Monoclinic RuNi2Cu5 from first principles

RuNi2Cu5 was derived from RhNi2Cu5 (C2/m) by replacing Rh by Ru.

How was it computed?
The geometry is from r2SCAN (VASP, 500 eV cutoff) under symmetry constraints. Single-point runs followed with WC (GPAW). Values from PBEsol (VASP) and the machine-learned potential MACE-MPA-0 follow a separate relaxation.

Computing times, on virtual CPUs of a shared Intel Xeon server
Method | k-points | One run
r2SCAN (VASP) | 11×11×6 | not given
PBEsol (VASP) | 11×11×6 | not given
WC (GPAW) | 11×11×6 | 11 min on 8 CPUs
MGGAC (VASP) | 11×11×6 | not given
SCAN (VASP) | 11×11×6 | not given
MACE-MPA-0 | n/a | under 1 s on 1 CPU
One run is the wall time to compute the 8-atom cell from scratch, at fixed geometry with those k-points, plus any analysis of its bands, orbitals and charges, which differs between methods.

r2SCAN tends to overstate a metal's moments. Optical values are for the mean permittivity over polarisations, from direct transitions, broadened by 0.1 eV or more, and lack excitons, local fields and phonons. They have a k-mesh of their own (16×16×10), which can leave them a few per cent off. Free electrons have Gaussian fillings of 0.2 eV here, and an assumed damping of 0.1 eV. In tests on known metals, the reflectance of orange or red light was typically 5 points off, but up to 30 in coloured ones such as copper and gold. In tests on known crystals, the index and extinction at 193 nm were typically 0.1 off, and at times 0.6. The spins were started parallel, and another order may lie lower.

What does the calculation predict?
Formation energy (eV/atom): r2SCAN gives 0.131, PBEsol gives 0.139, MACE-MPA-0 gives 0.124
Spin moment per atom (μB): r2SCAN gives 0.34, PBEsol gives 0.18, WC gives 0.19
Volume per atom (Å³): r2SCAN gives 11.64, PBEsol gives 11.43, MACE-MPA-0 gives 12.01
Reflectance at 589 nm (%): r2SCAN gives 64.2, PBEsol gives 66.2
Refractive index at 589 nm: r2SCAN gives 2.57, PBEsol gives 2.61
Extinction coefficient at 193 nm: r2SCAN gives 1.94, PBEsol gives 1.94

It has no band gap in r2SCAN, and the states at the Fermi level are mainly Ni d, Cu d and Ru d.

What is known of its stability?
At 0 K, MACE-MPA-0 finds no imaginary vibration in a supercell of 32 atoms. In r2SCAN it is unstable against its elements.

Where are the atoms?
The crystal is monoclinic (C2/m). Its primitive cell in extended XYZ format, in Å:
8
Lattice="4.0961 -1.7744 0.037 4.0961 1.7744 0.037 -3.1674 0 6.377" pbc="T T T"
Ni 1.706 0 4.824
Ni 3.319 0 1.627
Cu -1.584 0 3.189
Cu -0.741 0 5.564
Cu 5.766 0 0.887
Cu 0.885 0 2.447
Cu 4.14 0 4.004
Ru 0 0 0